Crystal record: WMo2Si2C5 (R3m)

This crystal was built from WTi2Si2C5 (R3m; itself made from SiC by substitution) by replacing Ti by Mo.

Method
r2SCAN: meta-GGA DFT (VASP), gave the structure
PBEsol: plane-wave DFT (Quantum ESPRESSO), relaxed for itself
PET-OMAD-S: machine-learned potential, relaxed for itself

Computing times, on virtual CPUs of a shared Intel Xeon server
Method | k-points | One run
r2SCAN (VASP) | 11×11×11 | not given
PBEsol (Quantum ESPRESSO) | 11×11×11 | 5.3 min on 8 CPUs
PET-OMAD-S | n/a | under 1 s on 1 CPU
One run is the wall time to compute the 10-atom cell from scratch, at fixed geometry with those k-points, plus any analysis of its bands, orbitals and charges, which differs between methods.

The formation energy's elemental references include diamond-cubic C. The density of states is a broadened average over interpolated bands, and can be 20% or more from the value at the Fermi level itself.

Structure
The crystal is trigonal (R3m). Its primitive cell in JSON:
{"lattice_angstrom": [[1.5586, 2.6996, 0.0], [-1.5586, 2.6996, 0.0], [0.0, -1.7997, 14.0457]], "species": ["C", "C", "C", "C", "C", "Si", "Si", "Mo", "Mo", "W"], "fractional": [[0.9948, 0.9948, 0.9845], [0.6026, 0.6026, 0.8078], [0.1968, 0.1968, 0.5904], [0.8042, 0.8042, 0.4125], [0.3976, 0.3976, 0.1929], [0.9488, 0.9488, 0.8463], [0.1503, 0.1503, 0.4508], [0.5517, 0.5517, 0.6552], [0.35, 0.35, 0.0501], [0.7532, 0.7532, 0.2595]]}

Properties
Property | r2SCAN | PBEsol | PET-OMAD-S
Formation energy (eV/atom) | 0.251 | 0.319 | 0.305
Volume per atom (Å³) | 11.82 | 11.65 | 11.65
Bulk modulus (GPa) | n/a | n/a | 225
Density of states at E_F (states/eV per atom) | 0.44 | 0.46 | n/a

It has no band gap in r2SCAN, and the states at the Fermi level are mainly Mo d.

Stability
At 0 K, PET-OMAD-S finds no imaginary vibration in a supercell of 40 atoms. In r2SCAN it is unstable against its elements.